ScGeTe (P4/nmm)

The starting structure is a calculated one from the Alexandria database (agm002184508).

How was it computed?
PBEsol: plane-wave DFT (our DFT code), gave the structure
PET-MAD-S 1.6: machine-learned potential, relaxed for itself

Computing times, on virtual CPUs of a shared Intel Xeon server
Method | k-points | One run
PBEsol (our DFT code) | 10×10×5 | 65 s on 1 CPU
r2SCAN (VASP) | 10×10×5 | not given
TM (VASP) | 10×10×5 | not given
HSE06 (our DFT code) | 6×6×3 | 62 s on 2 CPUs
PET-MAD-S 1.6 | n/a | under 1 s on 1 CPU
One run is the wall time to compute the 6-atom cell from scratch, at fixed geometry with those k-points, plus any analysis of its bands, orbitals and charges, which differs between methods.

The plasma energy is the unscreened one, from the bands' slopes on the Fermi surface, which was sampled on a fine grid of its own, and not on the k-mesh. It is not the plasmon's energy, which is shifted by transitions between bands. Among metals that have been measured, Drude fits to optical data mostly come within 10% of such values for simple and noble metals. They are up to about 40% lower for transition metals and their compounds, and lower still for strongly correlated ones. The mean over directions is a root mean square, and can be far from the value in any one direction: here the values in the basal plane and along c differ by a factor of up to 1.6. The resistivity is only the part that phonons cause in a perfect, ordered crystal, by the Boltzmann equation with harmonic phonons and no thermal expansion. In tests, half of 74 compounds measured 1.1 to 2 times r2SCAN's value, or 1.2 to 2.1 times PBEsol's, in part from their defects. A quarter measured more, carbides often several times as much, and a few about a third less than was computed. The mean over directions is the inverse of the mean conductivity, and is near a polycrystal's value.

Where are the atoms?
The crystal is tetragonal (P4/nmm). Its primitive cell in POSCAR format:
ScGeTe
1.0
3.8337 0 0
0 3.8337 0
0 0 8.6823
Sc Ge Te
2 2 2
Direct
0.5 0 0.2561
0 0.5 0.7439
0 0 0
0.5 0.5 0
0.5 0 0.6286
0 0.5 0.3714

What does the calculation predict?
Method | Formation energy (eV/atom) | Volume per atom (Å³) | Resistivity from phonons at 300 K (mean over directions), in μΩ cm | Drude plasma energy (mean over directions), in eV
PBEsol | −0.869 | 21.27 | 25.9 | 5.38
PET-MAD-S 1.6 | −0.907 | 22.22 | n/a | n/a

It has no band gap in PBEsol, and the states at the Fermi level are mainly Sc d, Ge p and Te p.

What is known of its stability?
At 0 K, PBEsol finds no imaginary vibration in a supercell of 192 atoms.